Crystal record: TaNb5Fe7 (R3m)

This crystal was derived from Ta6Fe7 (R-3m) by replacing 83.3% of the Ta by Nb in an ordered pattern.

Method
PBEsol: plane-wave DFT, gave the structure
SevenNet-l3i5: machine-learned potential, relaxed for itself

Computing times, on virtual CPUs of a shared Intel Xeon (Granite Rapids) server
Method | k-points | One run
PBEsol | 8×8×8 | 2 min on 12 CPUs
SevenNet-l3i5 | n/a | under 1 s on 1 CPU
One run is the wall time to compute the 13-atom cell from scratch, at fixed geometry with those k-points, plus any analysis of its bands, orbitals and charges, which differs between methods.

The density of states is a broadened average over interpolated bands, and can be 20% or more from the value at the Fermi level itself. The spins were started parallel, and another order may lie lower.

Properties
Formation energy (eV/atom): PBEsol gives −0.182, SevenNet-l3i5 gives −0.182
Spin moment per atom (μB): PBEsol gives 0.56
Volume per atom (Å³): PBEsol gives 13.49, SevenNet-l3i5 gives 14.22
Bulk modulus (GPa): SevenNet-l3i5 gives 192
Density of states within 0.4 eV of E_F (states/eV per atom): PBEsol gives 1.18

It has no band gap in PBEsol, and the states at the Fermi level are mainly Fe d and Nb d.

Stability
At 0 K, SevenNet-l3i5 finds no imaginary vibration in a supercell of 52 atoms.

Structure
The crystal is trigonal (R3m). Its primitive cell in extended XYZ format, in Å:
13
Lattice="2.4042 4.1643 0 -2.4042 4.1643 0 0 -2.7762 8.7566" pbc="T T T"
Fe 0 5.552 8.75
Fe -1.201 4.859 1.957
Fe 0 6.939 1.957
Fe 1.201 4.859 1.957
Fe 1.199 0.692 6.799
Fe 0 -1.385 6.799
Fe -1.199 0.692 6.799
Nb 0 5.552 4.392
Nb 0 2.776 8.367
Nb 0 2.776 0.396
Nb 0 2.776 5.675
Nb 0 2.776 3.083
Ta 0 0 4.366